In5GaP2As4 (Pm)

The starting structure is that of InAs (F-43m), with 1/3 of the As replaced by P and 1/6 of the In replaced by Ga in one ordered arrangement.

Method
We optimised the atoms and lattice with plane-wave PBE in VASP, keeping the symmetry. We then ran mBJ (VASP) on the result. For comparison we relaxed it with the machine-learned potential MACE-MPA-0.

Computing times, on virtual CPUs of a shared server
Method | k-points | One run
PBE (VASP) | 3×6×2 | 3.7 min on 1 CPU
mBJ (VASP) | 3×6×2 | 3.6 min on 2 CPUs
HSE06 (VASP) | 2×3×1 | 4.8 min on 2 CPUs
MACE-MPA-0 | n/a | under 1 s on 1 CPU
One run is the wall time to compute the 12-atom cell from scratch, at fixed geometry with those k-points, plus any analysis of its bands, orbitals and charges, which differs between methods.

The formation energy's elemental references include orthorhombic P.

Structure
data_In5GaP2As4
_symmetry_space_group_name_H-M 'Pm'
_symmetry_Int_Tables_number 6
_cell_length_a 7.407
_cell_length_b 4.261
_cell_length_c 10.473
_cell_angle_alpha 90
_cell_angle_beta 90.03
_cell_angle_gamma 90
loop_
_atom_site_label
_atom_site_fract_x
_atom_site_fract_y
_atom_site_fract_z
P1 0.17 0.5 0.3415
P2 0.346 0 0.6731
Ga1 0.4929 0.5 0.7442
As1 0.0042 0 0.0032
As2 0.4941 0.5 0.9832
As3 0.6623 0 0.3276
As4 0.8196 0.5 0.6694
In1 0.1709 0.5 0.0944
In2 0.6635 0 0.0738
In3 0.837 0.5 0.4147
In4 0.0086 0 0.7494
In5 0.3309 0 0.4256

Ga has 2 As at 2.50 to 2.54 and 2 P at 2.51 Å.

Stability
At 0 K, MACE-MPA-0 finds no imaginary vibration in a supercell of 24 atoms.

Properties
Property | Method and value
Band gap (eV) | PBE gives 0.00, mBJ gives 0.57
Formation energy (eV/atom) | PBE gives −0.236, MACE-MPA-0 gives −0.247
Volume per atom (Å³) | PBE gives 27.55, MACE-MPA-0 gives 27.63
Bulk modulus (GPa) | MACE-MPA-0 gives 57

It has no band gap in PBE. The tight-binding model GFN1-xTB has no result, as it failed a test of convergence.